Crystal record: Pb2GaNbO6 (P4/mmm)

The starting structure is that of PbTiO3 (Pm-3m), with Ti replaced by equal parts of Ga and Nb in one ordered arrangement.

How was it computed?
VASP relaxed the cell in PBE, with PBE PAW potentials (O, Ga_d, Nb_sv, Pb_d), a 520 eV cutoff, Gaussian smearing of 0.1 eV. That geometry also served for the hybrid HSE06@PBE (GPAW). A copy was also relaxed with the machine-learned potential SevenNet-l3i5.

Computing times, on virtual CPUs of a shared server
Method | k-points | One run
PBE (VASP) | 8×8×4 | not given
mBJ (VASP) | 8×8×4 | not given
HSE06@PBE (GPAW) | 5×5×2 | 3.9 min on 4 CPUs
SevenNet-l3i5 | n/a | under 1 s on 1 CPU
One run is the wall time to compute the 10-atom cell from scratch, at fixed geometry with those k-points, plus any analysis of its bands, orbitals and charges, which differs between methods.

A machine-learned potential finds that this structure, once disturbed, distorts and gains at least 13 meV per atom. Spin-orbit coupling is left out of the properties listed below, though the crystal holds Pb.

What does the calculation predict?
Property | Method and value
Band gap (eV) | PBE gives 1.29, HSE06@PBE gives 2.85
Formation energy (eV/atom) | PBE gives −1.855, SevenNet-l3i5 gives −1.788
Volume per atom (Å³) | PBE gives 13.00, SevenNet-l3i5 gives 13.18
Bulk modulus (GPa) | SevenNet-l3i5 gives 154
Harmonic-mean hole mass (m_e) | PBE gives 0.51

In PBE the gap is direct; the valence edge is mainly O p; the conduction edge is mainly Nb d.

What is known of its stability?
At 0 K, SevenNet-l3i5 finds it unstable, with imaginary vibration at the zone centre (down to 157i cm⁻¹).

Where are the atoms?
The crystal is tetragonal, P4/mmm (No. 123), with a = 4.017 Å, c = 8.054 Å. Its sites are O 2f (0, 1/2, 0), 2h (1/2, 1/2, 0.254), 2e (0, 1/2, 1/2); Ga 1c (1/2, 1/2, 0); Nb 1d (1/2, 1/2, 1/2); Pb 2g (0, 0, 0.218). Nb has 6 O at 1.98 to 2.01 Å; Ga has 6 O at 2.01 to 2.05 Å.